Tetragonal CuAgIn12Bi2 from first principles

CuAgIn12Bi2 was derived from AgIn6Bi (P4/mmm) by replacing 50% of the Ag by Cu in an ordered pattern.

Our DFT code relaxed the cell in r2SCAN, with our DFT code's soft PAW datasets, plane waves to 500 eV, Gaussian smearing of 0.1 eV. A copy was also relaxed with PBEsol (our DFT code) and GAM (VASP).

Computing times, on virtual CPUs of a shared AMD EPYC server
Method | k-points | One run
r2SCAN (our DFT code) | 5×5×5 | 1.9 min on 1 CPU
r2SCAN (VASP) | 5×5×5 | not given
PBEsol (our DFT code) | 5×5×5 | 59 s on 1 CPU
GAM (VASP) | 5×5×5 | not given
r2SCAN+SOC (our DFT code) | 5×5×5 | 59 s on 6 CPUs
HSE06 (our DFT code) | 5×5×5 | 45 s on 16 CPUs
One run is the wall time to compute the 16-atom cell from scratch, at fixed geometry with those k-points, plus any analysis of its bands, orbitals and charges, which differs between methods.

A machine-learned potential finds that this structure, once disturbed, distorts and gains at least 24 meV per atom. GAM is a nonseparable gradient functional of the Minnesota family, made for molecules, including those with transition metals. The density of states is a broadened average over interpolated bands, and can be 20% or more from the value at the Fermi level itself.

data_CuAgIn12Bi2
_symmetry_space_group_name_H-M 'I4/mmm'
_symmetry_Int_Tables_number 139
_cell_length_a 6.887
_cell_length_b 6.887
_cell_length_c 17.168
_cell_angle_alpha 90
_cell_angle_beta 90
_cell_angle_gamma 90
loop_
_atom_site_label
_atom_site_fract_x
_atom_site_fract_y
_atom_site_fract_z
Cu1 0 0 0
Ag1 0 0 0.5
In1 0 0.5 0
In2 0 0.5 0.25
In3 0.2357 0.2357 0.1132
Bi1 0 0 0.2646

Property | Method and value
Formation energy (eV/atom) | r2SCAN gives 0.091, PBEsol gives 0.070, GAM gives 0.047
Volume per atom (Å³) | r2SCAN gives 25.45, PBEsol gives 24.59, GAM gives 26.66
Bulk modulus (GPa) | PBEsol gives 46
Density of states within 0.4 eV of E_F (states/eV per atom) | r2SCAN gives 0.41, PBEsol gives 0.42, GAM gives 0.44

It has no band gap in r2SCAN, and the states at the Fermi level are mainly In p and In s. It has none in HSE06 either. The machine-learned potential PET-MAD-S 1.6 has no result, as it relaxes the crystal to another structure.

At 0 K, PBEsol finds it unstable, with imaginary vibration at the zone centre (down to 28i cm⁻¹). In r2SCAN it is unstable against its elements.